Computed properties of B2Al3As4Sb (Imm2)

B2Al3As4Sb was built from Ga2Al3As4Sb (Imm2; itself made from AlAs by substitution) by replacing Ga by B.

Structure relaxed by r2SCAN in the program VASP. Also run on that structure: the hybrid HSE06 (VASP). Relaxed separately: PBEsol (VASP).

Computing times, on virtual CPUs of a shared Intel Xeon server
Method | k-points | One run
r2SCAN (VASP) | 6×6×6 | 4.1 min on 1 CPU
PBEsol (VASP) | 6×6×6 | 95 s on 1 CPU
LAK (VASP) | 6×6×6 | 2.4 min on 4 CPUs
TASK (VASP) | 6×6×6 | 3.5 min on 1 CPU
revPBE0 (VASP) | 3×3×3 | 4.1 min on 2 CPUs
HSE06 (VASP) | 3×3×3 | 4 min on 2 CPUs
One run is the wall time to compute the 10-atom cell from scratch, at fixed geometry with those k-points, plus any analysis of its bands, orbitals and charges, which differs between methods.

Spin-orbit coupling is left out of the properties listed below, though the crystal holds Sb.

The crystal is orthorhombic (Imm2). Its primitive cell in JSON:
{"lattice_angstrom": [[0.0, -3.7908, 0.0], [-3.8141, 0.0, 0.0], [1.907, -1.8954, -13.9439]], "species": ["Al", "Al", "Al", "B", "B", "As", "As", "As", "As", "Sb"], "fractional": [[0.9981, 0.0019, 0.0038], [0.7937, 0.2063, 0.4126], [0.6044, 0.3956, 0.7911], [0.4032, 0.5968, 0.1936], [0.1993, 0.8007, 0.6015], [0.9443, 0.5557, 0.1114], [0.7402, 0.7598, 0.5197], [0.1586, 0.3414, 0.6828], [0.5515, 0.9485, 0.897], [0.3568, 0.1432, 0.2865]]}

Method | Band gap (eV) | Formation energy (eV/atom) | Volume per atom (Å³) | Bulk modulus (GPa)
r2SCAN | 0.33 | −0.118 | 20.16 | 86
HSE06 | 0.88 | n/a | n/a | n/a
PBEsol | 0.03 | 0.011 | 20.04 | 83

In r2SCAN the gap is nearly direct; the valence edge is mainly Sb p; the conduction edge is mainly B s and As s. revPBE0 typically makes a semiconductor's gap 0.6 eV too wide. The hybrid revPBE0 in the program VASP disagrees on the band gap, giving 1.63 eV.

At 0 K, PBEsol finds no imaginary vibration at the zone centre.